Relaxed structures: Co4GeSi3

In Co4GeSi3 at 10 GPa, every Co atom was replaced by Ni, Ru or Pt. Each began in the structure of Co4GeSi3, and the atoms and the lattice relaxed at 10 GPa within its symmetry.

Ni4GeSi3 (P21), at 10 GPa, relaxed in PBE:
{"group": "P2_1", "cell": {"a": 6.329, "b": 4.494, "c": 6.383, "beta": 90.26}, "sites": [["Ge", "2a", 0.1285, 0.6533, 0.2804], ["Ni", "2a", 0.0242, 0.1474, 0.3704], ["Ni", "2a", 0.1314, 0.3455, 0.9769], ["Ni", "2a", 0.3807, 0.863, 0.5314], ["Ni", "2a", 0.4832, 0.6478, 0.1197], ["Si", "2a", 0.2211, 0.8411, 0.875], ["Si", "2a", 0.2814, 0.3506, 0.6283], ["Si", "2a", 0.3796, 0.1514, 0.2217]]}

Ru4GeSi3 (P21), at 10 GPa, relaxed in PBE:
{"group": "P2_1", "cell": {"a": 6.625, "b": 4.706, "c": 6.683, "beta": 90.01}, "sites": [["Ge", "2a", 0.1253, 0.3403, 0.7149], ["Ru", "2a", 0.0049, 0.8646, 0.6275], ["Ru", "2a", 0.127, 0.6404, 0.0093], ["Ru", "2a", 0.3778, 0.1227, 0.4914], ["Ru", "2a", 0.4935, 0.3698, 0.8765], ["Si", "2a", 0.2144, 0.1658, 0.1245], ["Si", "2a", 0.2881, 0.6576, 0.3716], ["Si", "2a", 0.3776, 0.8388, 0.7866]]}

Pt4GeSi3 (P21/m), at 10 GPa, relaxed in PBE:
{"group": "P2_1/m", "cell": {"a": 6.923, "b": 4.825, "c": 6.923, "beta": 91.65}, "sites": [["Ge", "2e", 0.1682, 0.75, 0.3315], ["Pt", "2e", 0.0897, 0.25, 0.4106], ["Pt", "2e", 0.1673, 0.25, 0.8438], ["Pt", "2e", 0.3435, 0.75, 0.667], ["Pt", "2e", 0.4157, 0.75, 0.084], ["Si", "2e", 0.0827, 0.75, 0.9153], ["Si", "2e", 0.3332, 0.25, 0.1671], ["Si", "2e", 0.4156, 0.25, 0.5829]]}
